Relaxed structures: PtSn2

Films of PtSn2 with (010) faces were cut to different thicknesses. Each has the bulk's composition, and bare surfaces. The in-plane lattice was held at the bulk's, and all atoms relaxed.

The (010) surface of PtSn2 (P21/c), 6.6 Å film, relaxed in r2SCAN:
12
Lattice="6.9056 0.065 0 -3.2819 6.0913 0 0 0 18.0659" pbc="T T F"
Sn -1.634 5.005 6.469
Sn 3.03 2.457 6.628
Pt 0.802 1.226 7.496
Pt 2.999 4.868 7.771
Sn 5.119 1.088 8.111
Sn 0.556 3.824 8.08
Sn 1.666 1.055 9.955
Sn 4.009 3.857 9.986
Pt -0.454 4.835 10.295
Pt 4.255 1.259 10.57
Sn -0.423 2.425 11.438
Sn 1.819 5.038 11.597

The (010) surface of PtSn2 (P21/c), 6.6 Å film, relaxed in PBEsol:
12
Lattice="6.8621 0.0016 0 -3.3167 6.0537 0 0 0 18.0659" pbc="T T F"
Sn -1.652 4.935 6.497
Sn 3.001 2.417 6.633
Pt 0.783 1.191 7.473
Pt 2.928 4.814 7.795
Sn 5.061 1.054 8.127
Sn 0.515 3.756 8.099
Sn 1.63 1.053 9.939
Sn 3.946 3.757 9.967
Pt -0.503 4.813 10.271
Pt 4.214 1.192 10.593
Sn -0.43 2.416 11.433
Sn 1.779 4.936 11.569

The (010) surface of PtSn2 (P21/c), 9.9 Å film, relaxed in r2SCAN:
18
Lattice="6.9056 0.065 0 -3.2819 6.0913 0 0 0 21.3513" pbc="T T F"
Sn -1.605 5.131 6.477
Sn 2.945 2.385 6.747
Pt 0.672 1.275 7.5
Pt 2.925 4.876 7.56
Sn 5.053 1.046 8.234
Sn 0.468 3.885 8.161
Sn 3.926 3.98 9.844
Sn 1.711 0.909 9.871
Pt -0.519 4.667 10.612
Pt 4.142 1.49 10.74
Sn -0.302 2.176 11.508
Sn 1.912 5.247 11.48
Sn -1.429 5.11 13.117
Sn 3.156 2.272 13.191
Pt 0.699 1.281 13.791
Pt 2.951 4.881 13.851
Sn 0.679 3.771 14.604
Sn 5.228 1.025 14.874

The (010) surface of PtSn2 (P21/c), 9.9 Å film, relaxed in PBEsol:
18
Lattice="6.8621 0.0016 0 -3.3167 6.0537 0 0 0 21.3513" pbc="T T F"
Sn -1.617 5.091 6.524
Sn 2.879 2.317 6.72
Pt 0.601 1.242 7.502
Pt 2.857 4.785 7.578
Sn 4.937 0.953 8.245
Sn 0.423 3.81 8.193
Sn 3.913 3.843 9.804
Sn 1.608 0.9 9.885
Pt -0.523 4.681 10.589
Pt 4.068 1.374 10.762
Sn -0.367 2.212 11.547
Sn 1.937 5.156 11.466
Sn -1.392 5.102 13.106
Sn 3.122 2.246 13.158
Pt 0.689 1.27 13.773
Pt 2.945 4.813 13.85
Sn 0.666 3.738 14.631
Sn 5.162 0.964 14.827
